Relaxed structures: Sr2ScNbO6

The Sc and Nb atoms of Sr2ScNbO6 were arranged in different patterns on the sites that they share. All patterns used one cell of 20 atoms with 4 of these sites, and the atoms and the lattice relaxed.

Sr2ScNbO6 (I4/m), relaxed in HSE06 (VASP):
{"group": "I4/m", "cell": {"a": 5.664, "c": 8.141}, "sites": [["Nb", "2b", 0, 0, 0.5], ["O", "4e", 0, 0, 0.2569], ["O", "8h", 0.1967, 0.2882, 0.5], ["Sc", "2a", 0, 0, 0], ["Sr", "4d", 0, 0.5, 0.25]]}

Sr2ScNbO6 (P4/mcc), relaxed in PBEsol (GPAW):
{"group": "P4/mcc", "cell": {"a": 5.639, "c": 8.133}, "sites": [["Nb", "2d", 0.5, 0.5, 0], ["O", "2a", 0, 0, 0.25], ["O", "2c", 0.5, 0.5, 0.25], ["O", "8m", 0.2097, 0.3105, 0], ["Sc", "2b", 0, 0, 0], ["Sr", "4f", 0, 0.5, 0.25]]}

Sr2ScNbO6 (P4/mcc), relaxed in r2SCAN (VASP):
{"group": "P4/mcc", "cell": {"a": 5.68, "c": 8.179}, "sites": [["Nb", "2d", 0.5, 0.5, 0], ["O", "2a", 0, 0, 0.25], ["O", "2c", 0.5, 0.5, 0.25], ["O", "8m", 0.2122, 0.309, 0], ["Sc", "2b", 0, 0, 0], ["Sr", "4f", 0, 0.5, 0.25]]}

Sr2ScNbO6 (P4/mbm), unstable to distortion according to a learned potential, relaxed in PBEsol (GPAW):
{"group": "P4/mbm", "cell": {"a": 5.648, "c": 8.147}, "sites": [["Nb", "2a", 0, 0, 0], ["O", "4e", 0, 0, 0.2367], ["O", "4g", 0.2074, 0.2926, 0], ["O", "4h", 0.2047, 0.7047, 0.5], ["Sc", "2b", 0, 0, 0.5], ["Sr", "4f", 0, 0.5, 0.2722]]}

Sr2ScNbO6 (P4/mbm), unstable to distortion according to a learned potential, relaxed in r2SCAN (VASP):
{"group": "P4/mbm", "cell": {"a": 5.686, "c": 8.196}, "sites": [["Nb", "2a", 0, 0, 0], ["O", "4e", 0, 0, 0.2359], ["O", "4g", 0.2095, 0.2905, 0], ["O", "4h", 0.2067, 0.7067, 0.5], ["Sc", "2b", 0, 0, 0.5], ["Sr", "4f", 0, 0.5, 0.2723]]}
